Relaxed structures: LaIrSiN

In LaIrSiN, one N atom in 8 was replaced by C, O or P. All runs used one cell of 32 atoms, in which the atoms and the lattice relaxed.

LaIrSiN (P4/nmm), relaxed in PBEsol:
{"group": "P4/nmm", "origin": 2, "cell": {"a": 3.985, "c": 8.196}, "sites": [["Ir", "2a", 0.25, 0.75, 0], ["La", "2c", 0.25, 0.25, 0.3389], ["N", "2c", 0.25, 0.25, 0.632], ["Si", "2c", 0.25, 0.25, 0.8451]]}

LaIrSiN (P4/nmm), relaxed in HSE06:
{"group": "P4/nmm", "origin": 2, "cell": {"a": 4.001, "c": 8.194}, "sites": [["Ir", "2a", 0.25, 0.75, 0], ["La", "2c", 0.25, 0.25, 0.3374], ["N", "2c", 0.25, 0.25, 0.6339], ["Si", "2c", 0.25, 0.25, 0.8465]]}

C substituting for N in LaIrSiN (P4/nmm), 1 in 8, relaxed in r2SCAN:
{"group": "I4mm", "cell": {"a": 8.038, "c": 16.505}, "sites": [["C", "2a", 0, 0, 0.317], ["Ir", "8d", 0, 0.2503, 0.9993], ["Ir", "8d", 0, 0.2513, 0.5018], ["La", "2a", 0, 0, 0.1678], ["La", "2a", 0, 0, 0.6697], ["La", "4b", 0, 0.5, 0.1702], ["La", "8c", 0.2481, 0.2481, 0.3301], ["N", "2a", 0, 0, 0.8158], ["N", "4b", 0, 0.5, 0.3177], ["N", "8c", 0.2474, 0.2474, 0.682], ["Si", "2a", 0, 0, 0.4273], ["Si", "2a", 0, 0, 0.9217], ["Si", "4b", 0, 0.5, 0.4235], ["Si", "8c", 0.2487, 0.2487, 0.0764]]}

C substituting for N in LaIrSiN (P4/nmm), 1 in 8, relaxed in PBEsol:
{"group": "I4mm", "cell": {"a": 7.974, "c": 16.451}, "sites": [["C", "2a", 0, 0, 0.3159], ["Ir", "8d", 0, 0.2501, 0.9992], ["Ir", "8d", 0, 0.2513, 0.5018], ["La", "2a", 0, 0, 0.1677], ["La", "2a", 0, 0, 0.6698], ["La", "4b", 0, 0.5, 0.1704], ["La", "8c", 0.2481, 0.2481, 0.3299], ["N", "2a", 0, 0, 0.8146], ["N", "4b", 0, 0.5, 0.3165], ["N", "8c", 0.2478, 0.2478, 0.6833], ["Si", "2a", 0, 0, 0.4263], ["Si", "2a", 0, 0, 0.9207], ["Si", "4b", 0, 0.5, 0.4227], ["Si", "8c", 0.2487, 0.2487, 0.0773]]}

C substituting for N in LaIrSiN (P4/nmm), 1 in 8, relaxed in HSE06:
{"group": "I4mm", "cell": {"a": 8.008, "c": 16.446}, "sites": [["C", "2a", 0, 0, 0.3183], ["Ir", "8d", 0, 0.2505, 0.9989], ["Ir", "8d", 0, 0.2517, 0.5022], ["La", "2a", 0, 0, 0.1674], ["La", "2a", 0, 0, 0.6692], ["La", "4b", 0, 0.5, 0.17], ["La", "8c", 0.2486, 0.2486, 0.3304], ["N", "2a", 0, 0, 0.8147], ["N", "4b", 0, 0.5, 0.3174], ["N", "8c", 0.2465, 0.2465, 0.6821], ["Si", "2a", 0, 0, 0.4287], ["Si", "2a", 0, 0, 0.9207], ["Si", "4b", 0, 0.5, 0.4231], ["Si", "8c", 0.2476, 0.2476, 0.0765]]}

O substituting for N in LaIrSiN (P4/nmm), 1 in 8, relaxed in r2SCAN:
{"group": "I4mm", "cell": {"a": 8.042, "c": 16.404}, "sites": [["Ir", "8d", 0, 0.2502, 0.0004], ["Ir", "8d", 0, 0.2502, 0.4991], ["La", "2a", 0, 0, 0.1657], ["La", "2a", 0, 0, 0.6679], ["La", "4b", 0, 0.5, 0.1689], ["La", "8c", 0.2451, 0.2451, 0.8311], ["N", "2a", 0, 0, 0.8175], ["N", "4b", 0, 0.5, 0.3165], ["N", "8c", 0.2486, 0.2486, 0.1836], ["O", "2a", 0, 0, 0.3193], ["Si", "2a", 0, 0, 0.4248], ["Si", "2a", 0, 0, 0.9246], ["Si", "4b", 0, 0.5, 0.4229], ["Si", "8c", 0.2496, 0.2496, 0.5768]]}

O substituting for N in LaIrSiN (P4/nmm), 1 in 8, relaxed in PBEsol:
{"group": "I4mm", "cell": {"a": 7.98, "c": 16.348}, "sites": [["Ir", "8d", 0, 0.2501, 0.499], ["Ir", "8d", 0, 0.2502, 0.0005], ["La", "2a", 0, 0, 0.1661], ["La", "2a", 0, 0, 0.6681], ["La", "4b", 0, 0.5, 0.1689], ["La", "8c", 0.2448, 0.2448, 0.8311], ["N", "2a", 0, 0, 0.8166], ["N", "4b", 0, 0.5, 0.3154], ["N", "8c", 0.2486, 0.2486, 0.1847], ["O", "2a", 0, 0, 0.3175], ["Si", "2a", 0, 0, 0.4235], ["Si", "2a", 0, 0, 0.924], ["Si", "4b", 0, 0.5, 0.4221], ["Si", "8c", 0.2494, 0.2494, 0.5776]]}

O substituting for N in LaIrSiN (P4/nmm), 1 in 8, relaxed in HSE06:
{"group": "I4mm", "cell": {"a": 8.013, "c": 16.345}, "sites": [["Ir", "8d", 0, 0.2501, 0.0004], ["Ir", "8d", 0, 0.2501, 0.499], ["La", "2a", 0, 0, 0.1652], ["La", "2a", 0, 0, 0.6672], ["La", "4b", 0, 0.5, 0.1684], ["La", "8c", 0.2447, 0.2447, 0.8317], ["N", "2a", 0, 0, 0.8172], ["N", "4b", 0, 0.5, 0.3162], ["N", "8c", 0.2484, 0.2484, 0.1839], ["O", "2a", 0, 0, 0.3188], ["Si", "2a", 0, 0, 0.4244], ["Si", "2a", 0, 0, 0.9245], ["Si", "4b", 0, 0.5, 0.4227], ["Si", "8c", 0.2494, 0.2494, 0.577]]}

P substituting for N in LaIrSiN (P4/nmm), 1 in 8, relaxed in r2SCAN:
{"group": "I4mm", "cell": {"a": 8.078, "c": 16.693}, "sites": [["Ir", "8d", 0, 0.2526, 0.9997], ["Ir", "8d", 0, 0.2556, 0.5031], ["La", "2a", 0, 0, 0.1502], ["La", "2a", 0, 0, 0.6681], ["La", "4b", 0, 0.5, 0.1719], ["La", "8c", 0.2416, 0.2416, 0.8296], ["N", "2a", 0, 0, 0.8181], ["N", "4b", 0, 0.5, 0.3174], ["N", "8c", 0.2418, 0.2418, 0.6815], ["P", "2a", 0, 0, 0.3119], ["Si", "2a", 0, 0, 0.4412], ["Si", "2a", 0, 0, 0.9246], ["Si", "4b", 0, 0.5, 0.422], ["Si", "8c", 0.2496, 0.2496, 0.077]]}

P substituting for N in LaIrSiN (P4/nmm), 1 in 8, relaxed in PBEsol:
{"group": "I4mm", "cell": {"a": 8.013, "c": 16.629}, "sites": [["Ir", "8d", 0, 0.2522, 0.9996], ["Ir", "8d", 0, 0.2557, 0.5031], ["La", "2a", 0, 0, 0.1504], ["La", "2a", 0, 0, 0.6685], ["La", "4b", 0, 0.5, 0.172], ["La", "8c", 0.2419, 0.2419, 0.8295], ["N", "2a", 0, 0, 0.8167], ["N", "4b", 0, 0.5, 0.3163], ["N", "8c", 0.2427, 0.2427, 0.6828], ["P", "2a", 0, 0, 0.3106], ["Si", "2a", 0, 0, 0.4398], ["Si", "2a", 0, 0, 0.9235], ["Si", "4b", 0, 0.5, 0.4212], ["Si", "8c", 0.2497, 0.2497, 0.0778]]}

P substituting for N in LaIrSiN (P4/nmm), 1 in 8, relaxed in HSE06:
{"group": "I4mm", "cell": {"a": 8.05, "c": 16.626}, "sites": [["Ir", "8d", 0, 0.2532, 0.9994], ["Ir", "8d", 0, 0.2557, 0.5033], ["La", "2a", 0, 0, 0.1495], ["La", "2a", 0, 0, 0.6676], ["La", "4b", 0, 0.5, 0.1717], ["La", "8c", 0.2404, 0.2404, 0.83], ["N", "2a", 0, 0, 0.8172], ["N", "4b", 0, 0.5, 0.3169], ["N", "8c", 0.24, 0.24, 0.6816], ["P", "2a", 0, 0, 0.3129], ["Si", "2a", 0, 0, 0.4425], ["Si", "2a", 0, 0, 0.9241], ["Si", "4b", 0, 0.5, 0.4215], ["Si", "8c", 0.2485, 0.2485, 0.0772]]}
